Mn3SSe2 (C2/m)

The starting structure is that of MnSe (Fm-3m), with 1/3 of the Se replaced by S in one ordered arrangement.

Method
Structure relaxed by PBEsol in the program VASP. Also run on that structure: the hybrid HSE06 (VASP). Relaxed separately: the machine-learned potential MACE-MPA-0.

Computing times, on virtual CPUs of a shared server
Method | k-points | One run
PBEsol (VASP) | 5×5×4 | 3.5 min on 8 CPUs
LAK (VASP) | 5×5×4 | 12 min on 8 CPUs
HSE06 (VASP) | 3×3×2 | 15 min on 16 CPUs
MACE-MPA-0 | n/a | under 1 s on 1 CPU
One run is the wall time to compute the 12-atom cell from scratch, at fixed geometry with those k-points, plus any analysis of its bands, orbitals and charges, which differs between methods.

The relaxed crystal lies within 0.1 Å of the higher symmetry Immm. In a test of crystals so near a higher symmetry, about one in twenty had stopped over 1 meV per atom short of its minimum. The HSE06 k-mesh misses a band edge, which was reached by a step of 0.08 eV along the PBEsol bands. The formation energy's elemental references include antiferromagnetic fcc Mn and the S8 molecule. Bulk Mn3SSe2 was computed with one antiparallel order, which can lower its symmetry. At its relaxed geometry under PBEsol, the parallel order ends about 95 meV per magnetic atom higher, and no other order was tried.

Properties
Property | Method and value
Band gap (eV) | PBEsol gives 0.36, HSE06 gives 2.41
Formation energy (eV/atom) | PBEsol gives −0.365, MACE-MPA-0 gives −0.412
Volume per atom (Å³) | PBEsol gives 17.66, MACE-MPA-0 gives 19.13
Bulk modulus (GPa) | MACE-MPA-0 gives 57
Harmonic-mean hole mass (m_e) | PBEsol gives 0.23

In PBEsol the gap is indirect; the valence edge is mainly Mn d and Se p; the conduction edge is mainly Mn d. In GPAW, PBEsol gives a formation energy of −0.315 eV/atom.

Stability
At 0 K, MACE-MPA-0 finds no imaginary vibration at the zone centre.

Structure
The crystal is monoclinic, C2/m (No. 12), with a = 6.355 Å, b = 11.095 Å, c = 3.666 Å, β = 124.9°. Its sites are S 2d (0, 1/2, 1/2); Mn 2a (0, 0, 0), 4g (0, 0.3475, 0); Se 4h (0, 0.1693, 1/2). Mn has 2 S at 2.49 to 2.61 and 4 Se at 2.61 to 2.70 Å.